Relaxed structures: Ag2SbF8

Films of Ag2SbF8 were cut with (001), (010) or (100) faces. Each has the bulk's composition, and bare surfaces. Indices refer to the conventional cell of the ordered crystal (C2/m). The in-plane lattice was held at the bulk's, and all atoms relaxed.

Ag2SbF8 (C2/m), relaxed in r2SCAN (VASP):
{"group": "C2/m", "cell": {"a": 10.04, "b": 7.646, "c": 4.389, "beta": 94.19}, "sites": [["Ag", "4i", 0.122, 0.5, 0.2615], ["F", "4i", 0.1088, 0.5, 0.7573], ["F", "4i", 0.1486, 0, 0.7548], ["F", "8j", 0.0863, 0.1779, 0.2421], ["Sb", "2a", 0, 0, 0]]}

Ag2SbF8 (C2/m), relaxed in PBEsol (VASP):
{"group": "C2/m", "cell": {"a": 10.065, "b": 7.711, "c": 4.391, "beta": 90.39}, "sites": [["Ag", "4i", 0.1196, 0.5, 0.7454], ["F", "4i", 0.1045, 0.5, 0.2459], ["F", "4i", 0.1553, 0, 0.2585], ["F", "8j", 0.0826, 0.1771, 0.7646], ["Sb", "2a", 0, 0, 0]]}

The (001) surface of Ag2SbF8 (C2/m), 8.8 Å film, relaxed in r2SCAN (VASP):
22
Lattice="6.3119 -0.0313 0 -1.6527 6.0918 0 0 0 19.7286" pbc="T T F"
F -0.669 5.335 6.31
F -0.07 1.752 6.37
F 2.948 5.678 6.37
F 2.908 2.585 6.602
Ag 1.154 3.934 6.701
Sb 6.062 0.161 7.426
F 1.205 0.752 8.505
F 4.242 4.702 8.505
F 4.849 1.093 8.581
Ag 3.005 2.511 8.642
F 1.223 3.881 9.025
F 2.846 2.633 10.704
Ag 1.065 4.003 11.086
F -0.78 5.421 11.148
F -0.173 1.812 11.223
F 2.864 5.762 11.223
Sb 5.972 0.23 12.302
Ag 2.916 2.58 13.028
F 1.161 3.929 13.126
F 1.121 0.836 13.358
F 4.738 1.179 13.419
F 4.139 4.762 13.358

The (001) surface of Ag2SbF8 (C2/m), 8.8 Å film, relaxed in PBEsol (VASP):
22
Lattice="6.3368 -0.0045 0 -1.6332 6.1228 0 0 0 19.7286" pbc="T T F"
F -0.104 1.789 6.292
F -0.666 5.379 6.276
F 2.948 5.758 6.292
F 2.811 2.706 6.58
Ag 1.099 4.022 6.721
Sb 6.035 0.228 7.37
F 1.15 0.805 8.467
F 4.795 1.181 8.51
F 4.221 4.8 8.467
Ag 2.979 2.577 8.61
F 1.237 3.916 9.056
F 2.876 2.656 10.672
Ag 1.134 3.995 11.119
F -0.682 5.392 11.219
F -0.108 1.772 11.261
F 2.963 5.767 11.261
Sb 6.049 0.217 12.359
Ag 3.014 2.55 13.008
F 1.302 3.866 13.149
F 1.165 0.814 13.437
F 4.217 4.783 13.437
F 4.779 1.193 13.452

The (010) surface of Ag2SbF8 (C2/m), 7.7 Å film, relaxed in r2SCAN (VASP):
22
Lattice="4.3885 -0.0421 0 -0.6543 10.0172 0 0 0 19.6047" pbc="T T F"
F 3.03 4.116 6.547
F 0.704 5.859 6.547
F 3.212 0.974 7.81
F 0.522 9.001 7.81
Ag 1.029 1.228 7.9
F 0.812 3.465 7.919
Sb -0.327 5.009 7.857
F 2.922 6.51 7.919
Ag 2.705 8.747 7.9
F 3.052 4.146 9.25
F 0.682 5.829 9.25
F 1.01 0.82 10.355
F 2.725 9.155 10.355
Sb 0 0 11.748
F 3.249 1.502 11.686
Ag 3.032 3.739 11.705
Ag 0.702 6.236 11.705
F 0.485 8.473 11.686
F 0.849 3.992 11.795
F 2.885 5.983 11.795
F 1.031 0.85 13.057
F 2.703 9.125 13.057

The (010) surface of Ag2SbF8 (C2/m), 7.7 Å film, relaxed in PBEsol (VASP):
22
Lattice="4.3902 0.105 0 -0.3184 10.051 0 0 0 19.6047" pbc="T T F"
F 3.197 4.275 6.529
F 0.875 5.881 6.529
F 3.221 1.057 7.774
Sb -0.159 5.026 7.849
F 0.851 9.099 7.774
Ag 1.024 1.249 7.878
F 0.988 3.459 7.904
F 3.083 6.697 7.904
Ag 3.048 8.907 7.878
F 3.219 4.301 9.248
F 0.853 5.855 9.248
F 1.012 0.83 10.357
F 3.06 9.326 10.357
F 3.243 1.671 11.701
Ag 3.207 3.881 11.726
Ag 0.864 6.275 11.726
F 0.829 8.485 11.701
Sb 0 0 11.756
F 1.01 4.074 11.831
F 3.062 6.082 11.831
F 1.034 0.855 13.075
F 3.037 9.301 13.075

The (100) surface of Ag2SbF8 (C2/m), 10.0 Å film, relaxed in r2SCAN (VASP):
22
Lattice="4.392 0 0 0 7.6444 0 0 0 20.9766" pbc="T T F"
F 3.633 3.822 6.353
Ag 1.437 0 6.918
F 3.63 0 7.08
F 1.396 2.437 7.071
F 1.396 5.207 7.071
Sb 0.347 3.822 7.859
F 3.763 2.459 8.753
F 3.763 5.186 8.753
F 1.484 0 9.312
Ag 3.676 0 9.354
F 1.527 3.822 9.373
F 3.699 0 11.604
Ag 1.55 3.822 11.623
F 3.742 3.822 11.665
F 1.463 1.364 12.224
F 1.463 6.281 12.224
Sb 0.487 0 13.118
F 3.829 1.385 13.905
F 1.596 3.822 13.897
F 3.829 6.259 13.905
Ag 3.789 3.822 14.059
F 1.593 0 14.623

The (100) surface of Ag2SbF8 (C2/m), 10.0 Å film, relaxed in PBEsol (VASP):
22
Lattice="4.3902 0 0 0 7.7173 0 0 0 20.9766" pbc="T T F"
F 3.67 3.859 6.33
Ag 1.439 0 6.965
F 3.632 0 7.141
F 1.436 2.458 7.072
F 1.436 5.259 7.072
Sb 0.378 3.859 7.856
F 3.79 2.486 8.757
F 3.79 5.232 8.757
F 1.531 0 9.318
Ag 3.722 0 9.366
F 1.556 3.859 9.401
F 3.667 0 11.576
Ag 1.502 3.859 11.61
F 3.692 3.859 11.659
F 1.434 1.373 12.219
F 1.434 6.344 12.219
Sb 0.456 0 13.12
F 1.592 3.859 13.836
F 3.788 1.4 13.904
F 3.788 6.317 13.904
Ag 3.785 3.859 14.012
F 1.554 0 14.647
